Crystal record: Bi2Sb2STe5 (P2/m)

The starting structure is that of Sb2Te3 (R-3m), with 1/6 of the Te replaced by S and 1/2 of the Sb replaced by Bi in one ordered arrangement.

How was it computed?
Structure relaxed by HSE06+D3 in the program VASP. Relaxed separately: r2SCAN+D3(BJ) (VASP) and the machine-learned potential PET-MAD-S 1.6+D3(BJ).

Computing times, on virtual CPUs of a shared Intel Xeon server
Method | k-points | One run
HSE06+D3 (VASP) | 2×5×2 | not given
r2SCAN+D3(BJ) (VASP) | 3×6×2 | not given
r2SCAN (VASP) | 3×6×2 | not given
TASK (GPAW) | 3×6×2 | 4.6 min on 6 CPUs
B1WC (VASP) | 2×3×1 | not given
PET-MAD-S 1.6+D3(BJ) | n/a | under 1 s on 1 CPU
One run is the wall time to compute the 10-atom cell from scratch, at fixed geometry with those k-points, plus any analysis of its bands, orbitals and charges, which differs between methods. Semilocal runs correct the energies, forces and stresses of HSE06+D3 (VASP) for a coarse k-mesh, and a single run's time leaves them out.

Spin-orbit coupling is left out of the properties listed below, though the crystal holds Bi, Sb and Te. The formation energy's elemental references include the S8 molecule. HSE06+D3 (VASP): In tests on layered crystals, this functional mostly had a layer's own lattice within 1%, but put the layers 2 to 3% too far apart. The HSE06+D3 k-mesh is coarse, which can put its gap about 0.05 eV off.

Where are the atoms?
The crystal is monoclinic (P2/m). Its primitive cell in fractional coordinates:
a, b, c = 7.358, 4.253, 10.496 Å; α, β, γ = 90°, 103.61°, 90°
S 0 0 0
Sb 0.0966 0.5 0.8265
Sb 0.9034 0.5 0.1735
Te 0.7911 0 0.3364
Te 0.2089 0 0.6636
Te 0.2744 0.5 0.364
Te 0.7256 0.5 0.636
Te 0.5 0.5 0
Bi 0.6188 0 0.8103
Bi 0.3812 0 0.1897

What does the calculation predict?
Property | HSE06+D3 | r2SCAN+D3(BJ) | PET-MAD-S 1.6+D3(BJ)
Band gap (eV) | 0.48 | 0.38 | n/a
Formation energy (eV/atom) | n/a | −0.217 | −0.245
Volume per atom (Å³) | 31.92 | 32.52 | 32.31
Bulk modulus (GPa) | n/a | n/a | 30
Harmonic-mean electron mass (m_e) | n/a | 0.117 | n/a

In HSE06+D3 the gap is direct; the valence edge is mainly Te p. LDA in the program GPAW disagrees on the band gap, giving 0.06 eV. All-electron LDA in the program FLEUR disagrees on the band gap, giving 0.07 eV.

What is known of its stability?
At 0 K, PET-MAD-S 1.6+D3(BJ) finds it unstable, with imaginary vibration at the zone centre (down to 27i cm⁻¹).